Relaxed structures: MgAl2O4

A uniaxial stress strained MgAl2O4 along [111]. Positive strain is tensile. The atoms and the rest of the lattice relaxed, so that the only stress is the imposed one.

MgAl2O4 (Fd-3m), -1.2% uniaxial strain along [111], relaxed in r2SCAN (our DFT code):
{"group": "R-3m", "cell": {"a": 5.73, "c": 13.835}, "sites": [["Al", "3b", 0, 0, 0.5], ["Al", "9e", 0, 0.5, 0], ["Mg", "6c", 0, 0, 0.1238], ["O", "6c", 0, 0, 0.263], ["O", "18h", 0.0364, 0.5182, 0.2546]]}

MgAl2O4 (Fd-3m), -1.2% uniaxial strain along [111], relaxed in PBEsol (our DFT code):
{"group": "R-3m", "cell": {"a": 5.746, "c": 13.872}, "sites": [["Al", "3b", 0, 0, 0.5], ["Al", "9e", 0, 0.5, 0], ["Mg", "6c", 0, 0, 0.1238], ["O", "6c", 0, 0, 0.263], ["O", "18h", 0.0363, 0.5181, 0.2545]]}

MgAl2O4 (Fd-3m), -1.2% uniaxial strain along [111], relaxed in r2SCAN+D3(BJ) (our DFT code):
{"group": "R-3m", "cell": {"a": 5.712, "c": 13.791}, "sites": [["Al", "3a", 0, 0, 0], ["Al", "9d", 0, 0.5, 0.5], ["Mg", "6c", 0, 0, 0.3762], ["O", "6c", 0, 0, 0.2371], ["O", "18h", 0.0361, 0.5181, 0.7545]]}

MgAl2O4 (Fd-3m), -1.2% uniaxial strain along [111], relaxed in LDA (CP2K):
{"group": "R-3m", "cell": {"a": 5.698, "c": 13.756}, "sites": [["Al", "3a", 0, 0, 0], ["Al", "9d", 0, 0.5, 0.5], ["Mg", "6c", 0, 0, 0.3761], ["O", "6c", 0, 0, 0.2365], ["O", "18h", 0.0375, 0.5187, 0.7547]]}

MgAl2O4 (Fd-3m), +1.2% uniaxial strain along [111], relaxed in r2SCAN (our DFT code):
{"group": "R-3m", "cell": {"a": 5.704, "c": 14.171}, "sites": [["Al", "3a", 0, 0, 0], ["Al", "9d", 0, 0.5, 0.5], ["Mg", "6c", 0, 0, 0.3739], ["O", "6c", 0, 0, 0.2359], ["O", "18h", 0.036, 0.518, 0.7545]]}

MgAl2O4 (Fd-3m), +1.2% uniaxial strain along [111], relaxed in PBEsol (our DFT code):
{"group": "R-3m", "cell": {"a": 5.718, "c": 14.208}, "sites": [["Al", "3b", 0, 0, 0.5], ["Al", "9e", 0, 0.5, 0], ["Mg", "6c", 0, 0, 0.1261], ["O", "6c", 0, 0, 0.2641], ["O", "18h", 0.0359, 0.518, 0.2545]]}

MgAl2O4 (Fd-3m), +1.2% uniaxial strain along [111], relaxed in r2SCAN+D3(BJ) (our DFT code):
{"group": "R-3m", "cell": {"a": 5.685, "c": 14.126}, "sites": [["Al", "3b", 0, 0, 0.5], ["Al", "9e", 0, 0.5, 0], ["Mg", "6c", 0, 0, 0.1261], ["O", "6c", 0, 0, 0.264], ["O", "18h", 0.0357, 0.5179, 0.2545]]}

MgAl2O4 (Fd-3m), +1.2% uniaxial strain along [111], relaxed in LDA (CP2K):
{"group": "R-3m", "cell": {"a": 5.672, "c": 14.091}, "sites": [["Al", "3a", 0, 0, 0], ["Al", "9d", 0, 0.5, 0.5], ["Mg", "6c", 0, 0, 0.374], ["O", "6c", 0, 0, 0.2355], ["O", "18h", 0.0371, 0.5186, 0.7546]]}

MgAl2O4 (Fd-3m), +2.4% uniaxial strain along [111], relaxed in r2SCAN (our DFT code):
{"group": "R-3m", "cell": {"a": 5.692, "c": 14.339}, "sites": [["Al", "3b", 0, 0, 0.5], ["Al", "9e", 0, 0.5, 0], ["Mg", "6c", 0, 0, 0.1271], ["O", "6c", 0, 0, 0.2647], ["O", "18h", 0.0358, 0.5179, 0.2545]]}

MgAl2O4 (Fd-3m), +2.4% uniaxial strain along [111], relaxed in PBEsol (our DFT code):
{"group": "R-3m", "cell": {"a": 5.706, "c": 14.377}, "sites": [["Al", "3b", 0, 0, 0.5], ["Al", "9e", 0, 0.5, 0], ["Mg", "6c", 0, 0, 0.1271], ["O", "6c", 0, 0, 0.2646], ["O", "18h", 0.0357, 0.5179, 0.2545]]}

MgAl2O4 (Fd-3m), +2.4% uniaxial strain along [111], relaxed in r2SCAN+D3(BJ) (our DFT code):
{"group": "R-3m", "cell": {"a": 5.673, "c": 14.294}, "sites": [["Al", "3a", 0, 0, 0], ["Al", "9d", 0, 0.5, 0.5], ["Mg", "6c", 0, 0, 0.3728], ["O", "6c", 0, 0, 0.2354], ["O", "18h", 0.0355, 0.5177, 0.7544]]}

MgAl2O4 (Fd-3m), +2.4% uniaxial strain along [111], relaxed in LDA (CP2K):
{"group": "R-3m", "cell": {"a": 5.66, "c": 14.258}, "sites": [["Al", "3b", 0, 0, 0.5], ["Al", "9e", 0, 0.5, 0], ["Mg", "6c", 0, 0, 0.1272], ["O", "6c", 0, 0, 0.2651], ["O", "18h", 0.0369, 0.5185, 0.2546]]}

MgAl2O4 (Fd-3m), +2.4% uniaxial strain along [111], other dimensions held, relaxed in r2SCAN (our DFT code):
{"group": "R-3m", "cell": {"a": 5.717, "c": 14.339}, "sites": [["Al", "3b", 0, 0, 0.5], ["Al", "9e", 0, 0.5, 0], ["Mg", "6c", 0, 0, 0.1267], ["O", "6c", 0, 0, 0.2647], ["O", "18h", 0.0362, 0.5181, 0.2545]]}

MgAl2O4 (Fd-3m), +2.4% uniaxial strain along [111], other dimensions held, relaxed in PBEsol (our DFT code):
{"group": "R-3m", "cell": {"a": 5.732, "c": 14.377}, "sites": [["Al", "3b", 0, 0, 0.5], ["Al", "9e", 0, 0.5, 0], ["Mg", "6c", 0, 0, 0.1267], ["O", "6c", 0, 0, 0.2646], ["O", "18h", 0.0361, 0.5181, 0.2545]]}

MgAl2O4 (Fd-3m), +2.4% uniaxial strain along [111], other dimensions held, relaxed in r2SCAN+D3(BJ) (our DFT code):
{"group": "R-3m", "cell": {"a": 5.699, "c": 14.294}, "sites": [["Al", "3b", 0, 0, 0.5], ["Al", "9e", 0, 0.5, 0], ["Mg", "6c", 0, 0, 0.1268], ["O", "6c", 0, 0, 0.2646], ["O", "18h", 0.0359, 0.518, 0.2545]]}

MgAl2O4 (Fd-3m), +2.4% uniaxial strain along [111], other dimensions held, relaxed in LDA (CP2K):
{"group": "R-3m", "cell": {"a": 5.684, "c": 14.258}, "sites": [["Al", "3b", 0, 0, 0.5], ["Al", "9e", 0, 0.5, 0], ["Mg", "6c", 0, 0, 0.1268], ["O", "6c", 0, 0, 0.2651], ["O", "18h", 0.0373, 0.5187, 0.2546]]}
